Relaxed structures: CdAs2

In CdAs2, a fraction x of the As atoms was replaced by P. Every composition used one cell of 6 atoms with 4 of these sites, and the atoms and the lattice relaxed.

CdAs2 (I4122), relaxed in LDA (SIESTA):
{"group": "I4_122", "cell": {"a": 7.883, "c": 4.659}, "sites": [["As", "8f", 0.0548, 0.25, 0.625], ["Cd", "4a", 0, 0, 0]]}

Cd2As3P (C2), relaxed in r2SCAN (VASP):
{"group": "C2", "cell": {"a": 9.079, "b": 8.107, "c": 4.655, "beta": 120.31}, "sites": [["As", "2a", 0, 0.8124, 0], ["As", "4c", 0.1899, 0.0026, 0.9341], ["Cd", "4c", 0.2384, 0.2555, 0.369], ["P", "2b", 0, 0.1715, 0.5]]}

CdAsP (I212121), relaxed in LDA (SIESTA):
{"group": "I2_12_12_1", "cell": {"a": 4.532, "b": 7.336, "c": 8.127}, "sites": [["As", "4b", 0.25, 0.0448, 0.5], ["Cd", "4a", 0.1312, 0.5, 0.75], ["P", "4c", 0, 0.25, 0.3282]]}

Cd2AsP3 (C2), relaxed in r2SCAN (VASP):
{"group": "C2", "cell": {"a": 9.136, "b": 7.678, "c": 4.539, "beta": 119.35}, "sites": [["As", "2a", 0, 0.8086, 0], ["Cd", "4c", 0.2386, 0.2558, 0.3592], ["P", "2b", 0, 0.1738, 0.5], ["P", "4c", 0.1717, 0.0029, 0.9148]]}

CdP2 (I4122), relaxed in r2SCAN (VASP):
{"group": "I4_122", "cell": {"a": 7.75, "c": 4.481}, "sites": [["Cd", "4a", 0, 0, 0], ["P", "8f", 0.0772, 0.25, 0.625]]}
